Relaxed structures: Be2GeSiAs4

One point defect at a time was put into Be2GeSiAs4: Si-on-Be antisite (site 2 of 2); Si vacancy. The perfect cell has 40 atoms. Its lattice was held, and the atoms relaxed.

Be2GeSiAs4 (I-4), relaxed in PBEsol (GPAW):
{"group": "I-4", "cell": {"a": 5.359, "c": 10.741}, "sites": [["As", "8g", 0.2246, 0.744, 0.6227], ["Be", "2b", 0, 0, 0.5], ["Be", "2d", 0, 0.5, 0.75], ["Ge", "2c", 0, 0.5, 0.25], ["Si", "2a", 0, 0, 0]]}

Be2GeSiAs4 (I-4), relaxed in PBE+D3(BJ) (VASP):
{"group": "I-4", "cell": {"a": 5.342, "c": 10.716}, "sites": [["As", "8g", 0.2222, 0.7432, 0.6224], ["Be", "2b", 0, 0, 0.5], ["Be", "2d", 0, 0.5, 0.75], ["Ge", "2c", 0, 0.5, 0.25], ["Si", "2a", 0, 0, 0]]}

A neutral Si-on-Be antisite (site 2 of 2) in Be2GeSiAs4 (I-4), 40-atom cell, relaxed in PBEsol (GPAW):
{"group": "I-4", "cell": {"a": 11.984, "c": 10.741}, "sites": [["As", "8g", 0.0395, 0.3439, 0.8789], ["As", "8g", 0.0473, 0.8372, 0.1271], ["As", "8g", 0.0529, 0.8644, 0.6286], ["As", "8g", 0.0634, 0.3473, 0.37], ["As", "8g", 0.2369, 0.7532, 0.872], ["Be", "2b", 0, 0, 0.5], ["Be", "8g", 0.0997, 0.1999, 0.2492], ["Be", "8g", 0.1043, 0.6998, 0.0025], ["Ge", "2a", 0, 0, 0], ["Ge", "8g", 0.0974, 0.704, 0.4972], ["Si", "2c", 0, 0.5, 0.25], ["Si", "2d", 0, 0.5, 0.75], ["Si", "8g", 0.1013, 0.1967, 0.746]]}

A neutral Si-on-Be antisite (site 2 of 2) in Be2GeSiAs4 (I-4), 40-atom cell, relaxed in PBE+D3(BJ) (VASP):
{"group": "I-4", "cell": {"a": 11.944, "c": 10.716}, "sites": [["As", "8g", 0.0385, 0.3435, 0.3789], ["As", "8g", 0.0469, 0.836, 0.6274], ["As", "8g", 0.0531, 0.8657, 0.129], ["As", "8g", 0.0646, 0.3473, 0.8698], ["As", "8g", 0.2356, 0.7531, 0.3716], ["Be", "2a", 0, 0, 0], ["Be", "8g", 0.0999, 0.2, 0.7492], ["Be", "8g", 0.1042, 0.6999, 0.5025], ["Ge", "2b", 0, 0, 0.5], ["Ge", "8g", 0.0975, 0.7042, 0.9972], ["Si", "2c", 0, 0.5, 0.25], ["Si", "2d", 0, 0.5, 0.75], ["Si", "8g", 0.1013, 0.1964, 0.2461]]}

A neutral Si vacancy in Be2GeSiAs4 (I-4), 40-atom cell, relaxed in PBEsol (GPAW):
{"group": "I-4", "cell": {"a": 11.984, "c": 10.741}, "sites": [["As", "8g", 0.0392, 0.8534, 0.1245], ["As", "8g", 0.0465, 0.3382, 0.3781], ["As", "8g", 0.0555, 0.3614, 0.8765], ["As", "8g", 0.0576, 0.8611, 0.6075], ["As", "8g", 0.2394, 0.2499, 0.1265], ["Be", "2a", 0, 0, 0], ["Be", "2d", 0, 0.5, 0.75], ["Be", "8g", 0.0983, 0.1955, 0.2554], ["Be", "8g", 0.1018, 0.704, 0.4993], ["Ge", "2c", 0, 0.5, 0.25], ["Ge", "8g", 0.0938, 0.1984, 0.7442], ["Si", "8g", 0.0985, 0.7, 0.9999]]}

A neutral Si vacancy in Be2GeSiAs4 (I-4), 40-atom cell, relaxed in PBE+D3(BJ) (VASP):
{"group": "I-4", "cell": {"a": 11.944, "c": 10.716}, "sites": [["As", "8g", 0.038, 0.8536, 0.6244], ["As", "8g", 0.0464, 0.3373, 0.8785], ["As", "8g", 0.0558, 0.3623, 0.3766], ["As", "8g", 0.0586, 0.8612, 0.1061], ["As", "8g", 0.238, 0.2497, 0.6265], ["Be", "2b", 0, 0, 0.5], ["Be", "2c", 0, 0.5, 0.25], ["Be", "8g", 0.0982, 0.1953, 0.7559], ["Be", "8g", 0.1022, 0.7037, 0.999], ["Ge", "2d", 0, 0.5, 0.75], ["Ge", "8g", 0.0936, 0.1983, 0.2438], ["Si", "8g", 0.0984, 0.7, 0.4998]]}
